Relaxed structures: W2SSe3

One point defect at a time was put into W2SSe3: S vacancy; Se-on-S antisite; Se vacancy (site 3 of 3). The perfect cell has 24 atoms. Its lattice was held, and the atoms relaxed.

W2SSe3 (P-1), relaxed in r2SCAN+D3(BJ) (VASP):
{"group": "P-1", "cell": {"a": 3.266, "b": 5.652, "c": 13.32, "alpha": 101.76, "beta": 97.04, "gamma": 90.0}, "sites": [["S", "2i", 0.4357, 0.7622, 0.8714], ["Se", "2i", 0.0579, 0.7321, 0.1157], ["Se", "2i", 0.1873, 0.8556, 0.3744], ["Se", "2i", 0.3115, 0.6423, 0.6231], ["W", "2i", 0.1228, 0.4577, 0.2456], ["W", "2i", 0.3772, 0.0361, 0.7544]]}

W2SSe3 (P-1), relaxed in PBE+D3(BJ) (VASP):
{"group": "P-1", "cell": {"a": 3.249, "b": 5.621, "c": 13.042, "alpha": 101.93, "beta": 97.15, "gamma": 90.0}, "sites": [["S", "2i", 0.4374, 0.7635, 0.875], ["Se", "2i", 0.0558, 0.7307, 0.1114], ["Se", "2i", 0.1897, 0.8582, 0.3792], ["Se", "2i", 0.3092, 0.6396, 0.6185], ["W", "2i", 0.1229, 0.4584, 0.2456], ["W", "2i", 0.377, 0.0358, 0.7542]]}

A neutral S vacancy in W2SSe3 (P-1), 24-atom cell, relaxed in r2SCAN+D3(BJ) (VASP):
23
Lattice="-1.1813 3.2662 5.5275 1.1813 3.2662 -5.5275 -12.0855 -1.6331 -5.3578" pbc="T T T"
Se -9.814 1.637 -8.817
W -8.58 1.685 -6.566
S -10.239 0 -6.004
Se -3.793 1.632 -5.54
Se -7.076 3.266 -5.343
W -2.323 3.267 -4.283
W -9.167 0 -3.871
W -9.146 3.266 -3.946
Se -10.995 1.63 -3.289
Se -4.35 0 -2.775
Se -4.35 3.265 -2.775
Se -7.759 1.662 -2.577
Se -7.759 4.871 -2.577
Se -1.076 3.269 -2.07
W -2.918 1.633 -1.486
W -2.922 4.899 -1.486
W -9.762 1.581 -1.039
Se -4.972 1.633 -0.015
Se -8.305 3.266 0.149
S -1.83 1.633 0.655
S -1.834 4.899 0.655
W -3.504 3.265 1.245
Se -2.257 3.263 3.458

A neutral S vacancy in W2SSe3 (P-1), 24-atom cell, relaxed in PBE+D3(BJ) (VASP):
23
Lattice="-1.1752 3.2487 5.4967 1.1752 3.2487 -5.4967 -11.8133 -1.6243 -5.2831" pbc="T T T"
Se -9.629 1.626 -8.739
W -8.376 1.68 -6.496
S -10.046 0 -5.942
Se -3.755 1.624 -5.505
Se -6.845 3.249 -5.271
W -2.265 3.25 -4.248
W -8.937 3.249 -3.893
W -8.96 0 -3.814
Se -10.804 1.622 -3.243
Se -4.314 0.001 -2.757
Se -4.313 3.248 -2.757
Se -7.531 1.654 -2.522
Se -7.531 4.844 -2.522
Se -0.997 3.253 -2.041
W -2.857 1.624 -1.47
W -2.863 4.873 -1.469
W -9.552 1.569 -0.999
Se -4.928 1.625 -0.011
Se -8.077 3.249 0.187
S -1.753 1.624 0.666
S -1.758 4.873 0.666
W -3.44 3.247 1.249
Se -2.172 3.244 3.457

A neutral Se-on-S antisite in W2SSe3 (P-1), 24-atom cell, relaxed in r2SCAN+D3(BJ) (VASP):
24
Lattice="-1.1813 3.2662 5.5275 1.1813 3.2662 -5.5275 -12.0855 -1.6331 -5.3578" pbc="T T T"
Se -9.802 1.634 -8.768
W -8.556 1.617 -6.565
S -10.231 0 -5.966
Se -10.388 3.266 -5.998
Se -3.801 1.633 -5.584
Se -7.116 3.266 -5.305
W -2.333 3.266 -4.328
W -9.14 0 -3.826
W -9.144 3.266 -3.806
Se -10.983 1.632 -3.241
Se -4.359 -0.001 -2.817
Se -4.36 3.267 -2.818
Se -7.706 1.63 -2.537
Se -7.706 4.902 -2.537
Se -1.09 3.262 -2.117
W -2.933 1.633 -1.528
W -2.929 4.899 -1.529
W -9.737 1.65 -1.037
Se -4.984 1.633 -0.055
Se -8.265 3.266 0.232
S -1.839 1.633 0.612
S -1.84 4.899 0.613
W -3.514 3.266 1.2
Se -2.271 3.27 3.41

A neutral Se-on-S antisite in W2SSe3 (P-1), 24-atom cell, relaxed in PBE+D3(BJ) (VASP):
24
Lattice="-1.1752 3.2487 5.4967 1.1752 3.2487 -5.4967 -11.8133 -1.6243 -5.2831" pbc="T T T"
Se -9.619 1.625 -8.693
W -8.351 1.608 -6.495
S -10.04 0 -5.904
Se -10.2 3.249 -5.935
Se -3.759 1.625 -5.547
Se -6.89 3.248 -5.236
W -2.27 3.249 -4.291
W -8.932 0 -3.77
W -8.934 3.249 -3.75
Se -10.794 1.623 -3.196
Se -4.317 -0.001 -2.797
Se -4.318 3.25 -2.798
Se -7.475 1.621 -2.483
Se -7.475 4.876 -2.483
Se -1.008 3.243 -2.087
W -2.869 1.625 -1.508
W -2.864 4.873 -1.51
W -9.526 1.64 -0.999
Se -4.937 1.624 -0.048
Se -8.034 3.249 0.27
S -1.758 1.625 0.625
S -1.758 4.873 0.625
W -3.446 3.248 1.205
Se -2.183 3.254 3.409

A neutral Se vacancy (site 3 of 3) in W2SSe3 (P-1), 24-atom cell, relaxed in r2SCAN+D3(BJ) (VASP):
23
Lattice="-1.1813 3.2662 5.5275 1.1813 3.2662 -5.5275 -12.0855 -1.6331 -5.3578" pbc="T T T"
Se -9.807 1.634 -8.787
W -8.565 1.634 -6.574
S -10.236 -0.001 -5.985
S -10.236 3.268 -5.984
Se -7.091 3.262 -5.318
W -2.328 3.196 -4.354
W -9.143 0 -3.844
W -9.144 3.267 -3.843
Se -10.986 1.633 -3.257
Se -4.361 0.004 -2.797
Se -4.361 3.262 -2.797
Se -7.715 1.634 -2.555
Se -7.716 4.9 -2.551
Se -1.116 3.294 -2.121
W -2.94 1.633 -1.515
W -2.953 4.899 -1.427
W -9.741 1.633 -1.045
Se -4.983 1.633 -0.048
Se -8.272 3.271 0.209
S -1.791 4.899 0.643
S -1.88 1.633 0.656
W -3.509 3.335 1.174
Se -2.298 3.237 3.406

A neutral Se vacancy (site 3 of 3) in W2SSe3 (P-1), 24-atom cell, relaxed in PBE+D3(BJ) (VASP):
23
Lattice="-1.1752 3.2487 5.4967 1.1752 3.2487 -5.4967 -11.8133 -1.6243 -5.2831" pbc="T T T"
Se -9.629 1.626 -8.714
W -8.368 1.625 -6.508
S -10.051 -0.002 -5.924
S -10.051 3.251 -5.923
Se -6.871 3.243 -5.252
W -2.265 3.177 -4.317
W -8.94 0 -3.789
W -8.941 3.25 -3.789
Se -10.802 1.624 -3.214
Se -4.316 0.003 -2.777
Se -4.316 3.245 -2.777
Se -7.49 1.625 -2.502
Se -7.491 4.873 -2.497
Se -1.035 3.278 -2.091
W -2.876 1.624 -1.495
W -2.89 4.873 -1.405
W -9.536 1.624 -1.008
Se -4.933 1.624 -0.039
Se -8.046 3.254 0.244
S -1.801 1.624 0.671
S -1.705 4.873 0.656
W -3.441 3.32 1.179
Se -2.211 3.219 3.405
